Relaxed structures: Ti2Cd

In Ti2Cd, every Cd atom was replaced by Li or In. Each began in the structure of Ti2Cd, and the atoms and the lattice relaxed within its symmetry.

Ti2Cd (I4/mmm), relaxed in LDA (VASP):
{"group": "I4/mmm", "cell": {"a": 2.784, "c": 13.176}, "sites": [["Cd", "2a", 0, 0, 0], ["Ti", "4e", 0, 0, 0.3236]]}

Ti2Cd (I4/mmm), relaxed in PBE (SIESTA):
{"group": "I4/mmm", "cell": {"a": 2.872, "c": 13.485}, "sites": [["Cd", "2a", 0, 0, 0], ["Ti", "4e", 0, 0, 0.323]]}

Ti2Li (I4/mmm), relaxed in PBEsol (our DFT code):
{"group": "I4/mmm", "cell": {"a": 2.754, "c": 14.038}, "sites": [["Li", "2a", 0, 0, 0], ["Ti", "4e", 0, 0, 0.3176]]}

Ti2Li (I4/mmm), relaxed in LDA (VASP):
{"group": "I4/mmm", "cell": {"a": 2.681, "c": 14.001}, "sites": [["Li", "2a", 0, 0, 0], ["Ti", "4e", 0, 0, 0.3188]]}

Ti2Li (I4/mmm), relaxed in PBE (SIESTA):
{"group": "I4/mmm", "cell": {"a": 2.802, "c": 13.975}, "sites": [["Li", "2a", 0, 0, 0], ["Ti", "4e", 0, 0, 0.319]]}

Ti2In (I4/mmm), relaxed in r2SCAN (our DFT code):
{"group": "I4/mmm", "cell": {"a": 2.921, "c": 13.08}, "sites": [["In", "2a", 0, 0, 0], ["Ti", "4e", 0, 0, 0.3255]]}

Ti2In (I4/mmm), held on the lattice of Ti2Cd, relaxed in PBEsol (our DFT code):
{"group": "I4/mmm", "cell": {"a": 2.817, "c": 13.321}, "sites": [["In", "2a", 0, 0, 0], ["Ti", "4e", 0, 0, 0.3263]]}

Ti2In (I4/mmm), held on the lattice of Ti2Cd, relaxed in LDA (VASP):
{"group": "I4/mmm", "cell": {"a": 2.784, "c": 13.176}, "sites": [["In", "2a", 0, 0, 0], ["Ti", "4e", 0, 0, 0.3266]]}

Ti2In (I4/mmm), held on the lattice of Ti2Cd, relaxed in r2SCAN (our DFT code):
{"group": "I4/mmm", "cell": {"a": 2.838, "c": 13.54}, "sites": [["In", "2a", 0, 0, 0], ["Ti", "4e", 0, 0, 0.3259]]}
